Relaxed structures: NaBiTi2O6

In NaBiTi2O6, every Ti atom was replaced by Zr, Sn or Hf. Each began in the structure of NaBiTi2O6, and the atoms and the lattice relaxed within its symmetry.

NaBiZr2O6 (P4mm), held on the lattice of NaBiTi2O6, relaxed in PBE (Quantum ESPRESSO):
{"group": "P4mm", "cell": {"a": 5.362, "c": 4.617}, "sites": [["Bi", "1b", 0.5, 0.5, 0.6054], ["Na", "1a", 0, 0, 0.5964], ["O", "2c", 0, 0.5, 0.4627], ["O", "4d", 0.2567, 0.2567, 0.9009], ["Zr", "2c", 0, 0.5, 0.0447]]}
